Trigonal IrYF6 from first principles

This crystal was modelled from RuAuF6 (R-3) by replacing Ru by Ir, then replacing Au by Y. Relaxed with PBEsol (VASP) in place of PBEsol (Quantum ESPRESSO), this cell has proportions that differ by 5%, so its geometry is uncertain.

Structure relaxed by PBEsol in the program Quantum ESPRESSO. Also run on that structure: r2SCAN+SOC (VASP). Relaxed separately: the hybrid HSE06 (VASP).

Computing times, on virtual CPUs of a shared Intel Xeon server
Method | k-points | One run
PBEsol (Quantum ESPRESSO) | 6×6×6 | 2 min on 2 CPUs
r2SCAN (VASP) | 6×6×6 | not given
r2SCAN+SOC (VASP) | 6×6×6 | not given
mBEEF (VASP) | 6×6×6 | not given
HSE06 (VASP) | 3×3×3 | not given
LC-ωPBE (VASP) | 3×3×3 | not given
One run is the wall time to compute the 8-atom cell from scratch, at fixed geometry with those k-points, plus any analysis of its bands, orbitals and charges, which differs between methods. Semilocal runs correct the energies, forces and stresses of HSE06 (VASP) and LC-ωPBE (VASP) for a coarse k-mesh, and a single run's time leaves them out.

The HSE06 k-mesh is coarse, which can put its gap about 0.1 eV off.

Property | Method and value
Band gap (eV) | PBEsol gives 2.13, HSE06 gives 4.44, r2SCAN+SOC gives 2.47
Formation energy (eV/atom) | PBEsol gives −2.658, HSE06 gives −2.931
Volume per atom (Å³) | PBEsol gives 16.50, HSE06 gives 16.98
Bulk modulus (GPa) | PBEsol gives 7

In PBEsol the gap is nearly direct; the valence edge is mainly Ir d and F p; the conduction edge is mainly Ir d. In VASP, PBEsol gives a volume per atom of 15.57 Å³. LC-ωPBE typically makes a semiconductor's gap 4.5 eV too wide. The hybrid LC-ωPBE in the program VASP disagrees on the band gap, giving 10.61 eV. r2SCAN in the program VASP disagrees on the volume per atom, giving 14.70 Å³. Local-orbital LDA in the program SIESTA has no result, as it relaxes the crystal to another structure.

At 0 K, PBEsol finds no imaginary vibration at the zone centre.

The crystal is trigonal (R-3). Its primitive cell in JSON:
{"lattice_angstrom": [[2.8163, 1.626, 4.8048], [-2.8163, 1.626, 4.8048], [0.0, -3.252, 4.8048]], "species": ["F", "F", "F", "F", "F", "F", "Ir", "Y"], "fractional": [[0.8244, 0.2621, 0.6549], [0.1756, 0.7379, 0.3451], [0.2621, 0.6549, 0.8244], [0.7379, 0.3451, 0.1756], [0.6549, 0.8244, 0.2621], [0.3451, 0.1756, 0.7379], [0.5, 0.5, 0.5], [0.0, 0.0, 0.0]]}